Relaxed structures: Cu2ZnSiSe2Te2

In Cu2ZnSiSe2Te2, a fraction x of the Cu atoms was replaced by Ag. Every composition used one cell of 8 atoms with 2 of these sites, and the atoms and the lattice relaxed.

Cu2ZnSiSe2Te2 (Fmm2), relaxed in BEEF-vdW (VASP):
{"group": "Fmm2", "cell": {"a": 8.249, "b": 8.369, "c": 11.67}, "sites": [["Cu", "8b", 0.25, 0.25, 0.4993], ["Se", "8d", 0.2335, 0, 0.6109], ["Si", "4a", 0, 0, 0.7294], ["Te", "8c", 0, 0.2399, 0.8649], ["Zn", "4a", 0, 0, 0.2316]]}

Cu2ZnSiSe2Te2 (Fmm2), relaxed in HSEsol (VASP):
{"group": "Fmm2", "cell": {"a": 8.002, "b": 8.166, "c": 11.402}, "sites": [["Cu", "8b", 0.25, 0.25, 0.0006], ["Se", "8d", 0.2343, 0, 0.6108], ["Si", "4a", 0, 0, 0.7301], ["Te", "8c", 0, 0.2415, 0.8643], ["Zn", "4a", 0, 0, 0.2296]]}

CuAgZnSiSe2Te2 (C2), relaxed in PBEsol (VASP):
{"group": "C2", "cell": {"a": 8.138, "b": 11.696, "c": 5.792, "beta": 134.01}, "sites": [["Ag", "2b", 0, 0.0026, 0.5], ["Cu", "2b", 0, 0.4988, 0.5], ["Se", "4c", 0.2204, 0.6149, 0.9693], ["Si", "2a", 0, 0.7301, 0], ["Te", "4c", 0.2468, 0.3599, 0.5159], ["Zn", "2a", 0, 0.2302, 0]]}

CuAgZnSiSe2Te2 (C2), relaxed in r2SCAN (VASP):
{"group": "C2", "cell": {"a": 8.175, "b": 11.847, "c": 5.816, "beta": 133.93}, "sites": [["Ag", "2b", 0, 0.0031, 0.5], ["Cu", "2b", 0, 0.4977, 0.5], ["Se", "4c", 0.2173, 0.6167, 0.967], ["Si", "2a", 0, 0.7296, 0], ["Te", "4c", 0.2486, 0.3581, 0.5194], ["Zn", "2a", 0, 0.2313, 0]]}

CuAgZnSiSe2Te2 (C2), relaxed in BEEF-vdW (VASP):
{"group": "C2", "cell": {"a": 8.334, "b": 12.09, "c": 5.922, "beta": 133.98}, "sites": [["Ag", "2b", 0, 0.0011, 0.5], ["Cu", "2b", 0, 0.4983, 0.5], ["Se", "4c", 0.2163, 0.6174, 0.9686], ["Si", "2a", 0, 0.7291, 0], ["Te", "4c", 0.2499, 0.3575, 0.5237], ["Zn", "2a", 0, 0.2329, 0]]}

CuAgZnSiSe2Te2 (C2), relaxed in HSEsol (VASP):
{"group": "C2", "cell": {"a": 8.077, "b": 11.792, "c": 5.759, "beta": 133.86}, "sites": [["Ag", "2b", 0, 0.0024, 0.5], ["Cu", "2b", 0, 0.499, 0.5], ["Se", "4c", 0.2188, 0.6169, 0.9708], ["Si", "2a", 0, 0.7302, 0], ["Te", "4c", 0.2489, 0.3576, 0.5197], ["Zn", "2a", 0, 0.2306, 0]]}

Ag2ZnSiSe2Te2 (Fmm2), relaxed in PBEsol (VASP):
{"group": "Fmm2", "cell": {"a": 8.102, "b": 8.402, "c": 12.357}, "sites": [["Ag", "8b", 0.25, 0.25, 0.0002], ["Se", "8d", 0.2354, 0, 0.6217], ["Si", "4a", 0, 0, 0.7308], ["Te", "8c", 0, 0.2411, 0.8525], ["Zn", "4a", 0, 0, 0.2317]]}

Ag2ZnSiSe2Te2 (Fmm2), relaxed in r2SCAN (VASP):
{"group": "Fmm2", "cell": {"a": 8.134, "b": 8.423, "c": 12.618}, "sites": [["Ag", "8b", 0.25, 0.25, 0.4995], ["Se", "8d", 0.2335, 0, 0.6243], ["Si", "4a", 0, 0, 0.7304], ["Te", "8c", 0, 0.2395, 0.8503], ["Zn", "4a", 0, 0, 0.2326]]}

Ag2ZnSiSe2Te2 (Fmm2), relaxed in BEEF-vdW (VASP):
{"group": "Fmm2", "cell": {"a": 8.284, "b": 8.567, "c": 12.899}, "sites": [["Ag", "8b", 0.25, 0.25, 0.499], ["Se", "8d", 0.2317, 0, 0.625], ["Si", "4a", 0, 0, 0.7301], ["Te", "8c", 0, 0.2374, 0.8497], ["Zn", "4a", 0, 0, 0.2338]]}
